Relaxed structures: GaAs

A uniaxial stress strained GaAs along [111]. Positive strain is tensile. The atoms and the rest of the lattice relaxed, so that the only stress is the imposed one.

GaAs (F-43m), relaxed in SG4 (VASP):
{"group": "F-43m", "cell": {"a": 5.651}, "sites": [["As", "4d", 0.25, 0.25, 0.75], ["Ga", "4a", 0, 0, 0]]}

GaAs (F-43m), relaxed in N12-SX (VASP):
{"group": "F-43m", "cell": {"a": 5.692}, "sites": [["As", "4c", 0.25, 0.25, 0.25], ["Ga", "4a", 0, 0, 0]]}

GaAs (F-43m), +1.2% uniaxial strain along [111], relaxed in r2SCAN (VASP):
{"group": "R3m", "cell": {"a": 3.999, "c": 9.934}, "sites": [["As", "3a", 0, 0, 0.7506], ["Ga", "3a", 0, 0, 0.9994]]}

GaAs (F-43m), +1.2% uniaxial strain along [111], relaxed in PBEsol (Quantum ESPRESSO):
{"group": "R3m", "cell": {"a": 3.995, "c": 9.925}, "sites": [["As", "3a", 0, 0, 0.7506], ["Ga", "3a", 0, 0, 0.9994]]}

GaAs (F-43m), +1.2% uniaxial strain along [111], relaxed in SG4 (VASP):
{"group": "R3m", "cell": {"a": 3.987, "c": 9.905}, "sites": [["As", "3a", 0, 0, 0.2493], ["Ga", "3a", 0, 0, 0.0007]]}

GaAs (F-43m), +1.2% uniaxial strain along [111], relaxed in MS2 (GPAW):
{"group": "R3m", "cell": {"a": 4.011, "c": 9.967}, "sites": [["As", "3a", 0, 0, 0.7506], ["Ga", "3a", 0, 0, 0.9994]]}

GaAs (F-43m), +1.2% uniaxial strain along [111], relaxed in HSE06 (VASP):
{"group": "R3m", "cell": {"a": 4.005, "c": 9.949}, "sites": [["As", "3a", 0, 0, 0.7506], ["Ga", "3a", 0, 0, 0.9994]]}

GaAs (F-43m), +1.2% uniaxial strain along [111], relaxed in N12-SX (VASP):
{"group": "R3m", "cell": {"a": 4.018, "c": 9.978}, "sites": [["As", "3a", 0, 0, 0.7506], ["Ga", "3a", 0, 0, 0.9994]]}

GaAs (F-43m), +1.2% uniaxial strain along [111], relaxed in LDA (SIESTA):
{"group": "R3m", "cell": {"a": 3.982, "c": 9.893}, "sites": [["As", "3a", 0, 0, 0.7506], ["Ga", "3a", 0, 0, 0.9994]]}

GaAs (F-43m), +2.4% uniaxial strain along [111], relaxed in r2SCAN (VASP):
{"group": "R3m", "cell": {"a": 3.992, "c": 10.051}, "sites": [["As", "3a", 0, 0, 0.249], ["Ga", "3a", 0, 0, 0.001]]}

GaAs (F-43m), +2.4% uniaxial strain along [111], relaxed in PBEsol (Quantum ESPRESSO):
{"group": "R3m", "cell": {"a": 3.987, "c": 10.043}, "sites": [["As", "3a", 0, 0, 0.7512], ["Ga", "3a", 0, 0, 0.9988]]}

GaAs (F-43m), +2.4% uniaxial strain along [111], relaxed in SG4 (VASP):
{"group": "R3m", "cell": {"a": 3.978, "c": 10.022}, "sites": [["As", "3a", 0, 0, 0.2488], ["Ga", "3a", 0, 0, 0.0012]]}

GaAs (F-43m), +2.4% uniaxial strain along [111], relaxed in MS2 (GPAW):
{"group": "R3m", "cell": {"a": 4.003, "c": 10.085}, "sites": [["As", "3a", 0, 0, 0.2488], ["Ga", "3a", 0, 0, 0.0012]]}

GaAs (F-43m), +2.4% uniaxial strain along [111], relaxed in HSE06 (VASP):
{"group": "R3m", "cell": {"a": 3.998, "c": 10.067}, "sites": [["As", "3a", 0, 0, 0.2489], ["Ga", "3a", 0, 0, 0.0011]]}

GaAs (F-43m), +2.4% uniaxial strain along [111], relaxed in N12-SX (VASP):
{"group": "R3m", "cell": {"a": 3.993, "c": 10.096}, "sites": [["As", "3a", 0, 0, 0.7513], ["Ga", "3a", 0, 0, 0.9987]]}

GaAs (F-43m), +2.4% uniaxial strain along [111], relaxed in LDA (SIESTA):
{"group": "R3m", "cell": {"a": 3.974, "c": 10.01}, "sites": [["As", "3a", 0, 0, 0.2488], ["Ga", "3a", 0, 0, 0.0012]]}

GaAs (F-43m), +3.6% uniaxial strain along [111], relaxed in r2SCAN (VASP):
{"group": "R3m", "cell": {"a": 3.985, "c": 10.169}, "sites": [["As", "3a", 0, 0, 0.7515], ["Ga", "3a", 0, 0, 0.9985]]}

GaAs (F-43m), +3.6% uniaxial strain along [111], relaxed in PBEsol (Quantum ESPRESSO):
{"group": "R3m", "cell": {"a": 3.98, "c": 10.161}, "sites": [["As", "3a", 0, 0, 0.2484], ["Ga", "3a", 0, 0, 0.0016]]}

GaAs (F-43m), +3.6% uniaxial strain along [111], relaxed in SG4 (VASP):
{"group": "R3m", "cell": {"a": 3.971, "c": 10.14}, "sites": [["As", "3a", 0, 0, 0.7517], ["Ga", "3a", 0, 0, 0.9983]]}

GaAs (F-43m), +3.6% uniaxial strain along [111], relaxed in MS2 (GPAW):
{"group": "R3m", "cell": {"a": 3.995, "c": 10.203}, "sites": [["As", "3a", 0, 0, 0.2483], ["Ga", "3a", 0, 0, 0.0017]]}

GaAs (F-43m), +3.6% uniaxial strain along [111], relaxed in HSE06 (VASP):
{"group": "R3m", "cell": {"a": 3.992, "c": 10.185}, "sites": [["As", "3a", 0, 0, 0.7515], ["Ga", "3a", 0, 0, 0.9985]]}

GaAs (F-43m), +3.6% uniaxial strain along [111], relaxed in N12-SX (VASP):
{"group": "R3m", "cell": {"a": 3.979, "c": 10.214}, "sites": [["As", "3a", 0, 0, 0.7518], ["Ga", "3a", 0, 0, 0.9982]]}

GaAs (F-43m), +3.6% uniaxial strain along [111], relaxed in LDA (SIESTA):
{"group": "R3m", "cell": {"a": 3.967, "c": 10.127}, "sites": [["As", "3a", 0, 0, 0.2484], ["Ga", "3a", 0, 0, 0.0016]]}

GaAs (F-43m), +3.6% uniaxial strain along [111], other dimensions held, relaxed in r2SCAN (VASP):
{"group": "R3m", "cell": {"a": 4.007, "c": 10.169}, "sites": [["As", "3a", 0, 0, 0.7512], ["Ga", "3a", 0, 0, 0.9988]]}

GaAs (F-43m), +3.6% uniaxial strain along [111], other dimensions held, relaxed in PBEsol (Quantum ESPRESSO):
{"group": "R3m", "cell": {"a": 4.004, "c": 10.161}, "sites": [["As", "3a", 0, 0, 0.7513], ["Ga", "3a", 0, 0, 0.9987]]}

GaAs (F-43m), +3.6% uniaxial strain along [111], other dimensions held, relaxed in SG4 (VASP):
{"group": "R3m", "cell": {"a": 3.996, "c": 10.14}, "sites": [["As", "3a", 0, 0, 0.2486], ["Ga", "3a", 0, 0, 0.0014]]}

GaAs (F-43m), +3.6% uniaxial strain along [111], other dimensions held, relaxed in MS2 (GPAW):
{"group": "R3m", "cell": {"a": 4.021, "c": 10.203}, "sites": [["As", "3a", 0, 0, 0.2486], ["Ga", "3a", 0, 0, 0.0014]]}

GaAs (F-43m), +3.6% uniaxial strain along [111], other dimensions held, relaxed in HSE06 (VASP):
{"group": "R3m", "cell": {"a": 4.013, "c": 10.185}, "sites": [["As", "3a", 0, 0, 0.2487], ["Ga", "3a", 0, 0, 0.0013]]}

GaAs (F-43m), +3.6% uniaxial strain along [111], other dimensions held, relaxed in N12-SX (VASP):
{"group": "R3m", "cell": {"a": 4.025, "c": 10.214}, "sites": [["As", "3a", 0, 0, 0.2488], ["Ga", "3a", 0, 0, 0.0012]]}

GaAs (F-43m), +3.6% uniaxial strain along [111], other dimensions held, relaxed in LDA (SIESTA):
{"group": "R3m", "cell": {"a": 3.991, "c": 10.127}, "sites": [["As", "3a", 0, 0, 0.7513], ["Ga", "3a", 0, 0, 0.9986]]}
